Crystal record: Ag3Co3MnO8 (R-3m)

The starting structure is that of Li3Co3MnO8 (R-3m), with Li replaced by Ag.

VASP relaxed the atoms and the lattice in PBE+U, with PBE PAW potentials (O, Mn_pv, Co, Ag), a 520 eV cutoff, Gaussian smearing of 0.05 eV, U = 3.9 eV on Mn d, U = 3.32 eV on Co d and 5×5×5 k-points along the computed cell's own vectors. r2SCAN was run once at that geometry, with no U, from the same starting spins. The spins are collinear and spin–orbit coupling is left out, so no moment has an orbital part. An atom's moment is the part within a sphere round it, so the atoms' moments needn't add up to the cell's. In a test, such moments on V to Ni lay typically 0.2 to 0.4 μB from measured ordered moments.

Computing times, on virtual CPUs of a shared Intel Xeon server
Method | k-points | Work | Runs | Total CPU time
PBE+U (VASP) | 5×5×5 | 1 cell of 15 atoms, relaxed | 11 | 8.8 h
r2SCAN (VASP) | 5×5×5 | 1 cell of 15 atoms, fixed geometry | 1 | 30 min
A total includes any relaxation, mostly from another method's geometry, and further runs for band edges, spin states, other properties or references, whose cells and meshes can differ.

A machine-learned potential finds that the relaxed structure, once disturbed, distorts and gains about 60 meV per atom or more. The PBE+U formation energy is against the pure elements, each relaxed by the same method but with no U on Mn or Co. It includes the fitted corrections of Wang et al. (2021) that the Materials Project uses: −0.687 eV for each O, −1.668 eV for each Mn and −1.638 eV for each Co. In a test on known compounds, such values lay typically 0.05 eV per atom from measured enthalpies, and over 0.18 in one case of ten. It doesn't show whether the crystal is stable against other compounds.

The crystal is trigonal (R-3m). Its 15-atom cell in extended XYZ format, in Å:
15
Lattice="2.8651 1.6542 5.9404 -2.8651 1.6542 5.9404 0 -3.3083 5.9404" pbc="T T T"
O 1.442 0.832 6.948
O -1.442 0.832 6.948
O 0 -1.665 6.948
O 0 0 12.864
O 0 0 4.957
O 0 1.665 10.873
O 1.442 -0.832 10.873
O -1.442 -0.832 10.873
Mn 0 0 0
Co 0 1.654 5.94
Co 1.433 -0.827 5.94
Co -1.433 -0.827 5.94
Ag -1.433 0.827 2.97
Ag 1.433 0.827 2.97
Ag 0 -1.654 2.97

Spin moments in μB, in the same order of atoms:
PBE+U: −0.04 −0.04 −0.04 0.00 0.00 −0.04 −0.04 −0.04 3.16 0.02 0.02 0.02 0.00 0.00 0.00
r2SCAN: −0.01 −0.01 −0.01 0.00 0.00 −0.01 −0.01 −0.01 2.94 0.02 0.02 0.02 0.01 0.01 0.01

Property | Method and value
Net spin moment of the 15-atom cell | PBE+U gives 3.00 μB, r2SCAN gives 3.00 μB
Formation energy | PBE+U gives −1.102 eV/atom
Volume | PBE+U gives 11.26 Å³ per atom

In PBE+U the state given has parallel spins, and a gap at the computed k-points. Its spins started with sizes of 5 μB on Mn and 0.6 μB on Co. The crystal was relaxed from a start with parallel spins. No other order was tried, so the true one is left open. The same was done from high starting moments on Co, which ended 43 meV per atom higher, with up to 2.3 μB on Co. The relaxation kept the symmetry of the atoms and their starting spins. Any distortions of under 0.02 Å were then averaged out.